Relaxed structures: NbFeB

In NbFeB, every Fe atom was replaced by Mn, Co or Ru. Each began in the structure of NbFeB, and the atoms and the lattice relaxed within its symmetry.

NbFeB (P-62m), spin-polarized, relaxed in PBE (Quantum ESPRESSO):
{"group": "P-62m", "cell": {"a": 5.978, "c": 3.196}, "sites": [["B", "1b", 0, 0, 0.5], ["B", "2c", "1/3", "2/3", 0], ["Fe", "3f", 0, 0.2387, 0], ["Nb", "3g", 0, 0.5887, 0.5]]}

NbRuB (P-62m), held on the lattice of NbFeB, relaxed in PBE (Quantum ESPRESSO):
{"group": "P-62m", "cell": {"a": 5.979, "c": 3.197}, "sites": [["B", "1b", 0, 0, 0.5], ["B", "2c", "1/3", "2/3", 0], ["Nb", "3g", 0, 0.5869, 0.5], ["Ru", "3f", 0, 0.2477, 0]]}
